Relaxed structures: MnFePtCo

Biaxial strain was applied to MnFePtCo in the (100) plane. Positive strain is tensile. The atoms and the rest of the lattice relaxed, so that the only stress is the imposed one.

MnFePtCo (P4mm), spin-polarized, relaxed in PBEsol (VASP) (doubtful):
{"group": "P4mm", "cell": {"a": 2.75, "c": 6.569}, "sites": [["Co", "1b", 0.5, 0.5, 0.2579], ["Fe", "1a", 0, 0, 0.4719], ["Mn", "1a", 0, 0, 0.0246], ["Pt", "1b", 0.5, 0.5, 0.7455]]}

MnFePtCo (P4mm), -2.4% biaxial strain in the (100) plane, spin-polarized, relaxed in PBEsol (VASP) (doubtful):
{"group": "Pmm2", "cell": {"a": 2.683, "b": 2.832, "c": 6.412}, "sites": [["Co", "1d", 0.5, 0.5, 0.7433], ["Fe", "1a", 0, 0, 0.5277], ["Mn", "1a", 0, 0, 0.9754], ["Pt", "1d", 0.5, 0.5, 0.2536]]}

MnFePtCo (P4mm), -1.2% biaxial strain in the (100) plane, spin-polarized, relaxed in PBEsol (VASP) (doubtful):
{"group": "Pmm2", "cell": {"a": 2.716, "b": 2.785, "c": 6.491}, "sites": [["Co", "1d", 0.5, 0.5, 0.7429], ["Fe", "1a", 0, 0, 0.5279], ["Mn", "1a", 0, 0, 0.9752], ["Pt", "1d", 0.5, 0.5, 0.254]]}

MnFePtCo (P4mm), +1.2% biaxial strain in the (100) plane, spin-polarized, relaxed in PBEsol (VASP) (doubtful):
{"group": "Pmm2", "cell": {"a": 2.721, "b": 2.782, "c": 6.649}, "sites": [["Co", "1d", 0.5, 0.5, 0.2583], ["Fe", "1a", 0, 0, 0.4722], ["Mn", "1a", 0, 0, 0.0245], ["Pt", "1d", 0.5, 0.5, 0.7451]]}

MnFePtCo (P4mm), +2.4% biaxial strain in the (100) plane, spin-polarized, relaxed in PBEsol (VASP) (doubtful):
{"group": "Pmm2", "cell": {"a": 2.697, "b": 2.815, "c": 6.727}, "sites": [["Co", "1d", 0.5, 0.5, 0.2589], ["Fe", "1a", 0, 0, 0.4724], ["Mn", "1a", 0, 0, 0.0242], ["Pt", "1d", 0.5, 0.5, 0.7446]]}

MnFePtCo (P4mm), +2.4% biaxial strain in the (100) plane, other dimensions held, spin-polarized, relaxed in PBEsol (VASP) (doubtful):
{"group": "Pmm2", "cell": {"a": 2.749, "b": 2.815, "c": 6.727}, "sites": [["Co", "1d", 0.5, 0.5, 0.2599], ["Fe", "1a", 0, 0, 0.4721], ["Mn", "1a", 0, 0, 0.0241], ["Pt", "1d", 0.5, 0.5, 0.744]]}
